Computed properties of TiNbMo3Al (Amm2)

This crystal was built from TiNbRu3Al (Amm2; itself made from NbRu by substitution) by replacing Ru by Mo.

We optimised the atoms and lattice with plane-wave r2SCAN, keeping the symmetry. For comparison we relaxed it with the hybrid HSE06.

Computing times, on virtual CPUs of a shared Intel Xeon server
Method | k-points | One run
r2SCAN | 13×10×10 | 2.1 min on 2 CPUs
r2SCAN+SOC | 13×10×10 | 8 min on 2 CPUs
HSE06 | 11×8×8 | 2.1 min on 8 CPUs
HSE12s | 11×8×8 | 3.1 min on 8 CPUs
One run is the wall time to compute the 6-atom cell from scratch, at fixed geometry with those k-points, plus any analysis of its bands, orbitals and charges, which differs between methods.

The plasma energy is the unscreened one, from the bands' slopes on the Fermi surface, which was sampled on a fine grid of its own, and not on the k-mesh. It is not the plasmon's energy, which is shifted by transitions between bands. Among metals that have been measured, Drude fits to optical data mostly come within 10% of such values for simple and noble metals. They are up to about 40% lower for transition metals and their compounds, and lower still for strongly correlated ones. The mean over directions is a root mean square. The product ρλ of resistivity and mean free path follows from the Fermi surface alone, which was sampled on a fine grid of its own, and not on the k-mesh. It assumes one mean free path λ for all electrons, and gives neither ρ nor λ by itself. The smaller it is, the less resistivity a thin film's or wire's surfaces add. As a guide to real films it is rough: among metals that have been measured, fits to resistivity against thickness match it for some, and are larger for most, at times tenfold. The mean over directions is a harmonic one. HSE06 tends to make a metal's bands too wide and its moments too large, so a GGA is often nearer to measurement.

The crystal is orthorhombic (Amm2). Its primitive cell in POSCAR format:
TiNbMo3Al
1.0
3.312 0 0
0 2.177 6.5971
0 -2.177 6.5971
Al Ti Nb Mo
1 1 1 3
Direct
0 0.6657 0.6657
0 0.3277 0.3277
0 0.0058 0.0058
0.5 0.8309 0.8309
0.5 0.1714 0.1714
0.5 0.4986 0.4986

At 0 K, PBEsol in a DFT program finds it unstable against strain.

Method | Formation energy (eV/atom) | Volume per atom (Å³) | Drude plasma energy (mean over directions), in eV | Resistivity times mean free path, ρλ (mean over directions), in 10⁻¹⁶ Ω m²
r2SCAN | −0.084 | 15.86 | 3.90 | 11.1
HSE06 | −0.057 | 15.68 | n/a | n/a

It has no band gap in r2SCAN. It has none in HSE06 or HSE12s either.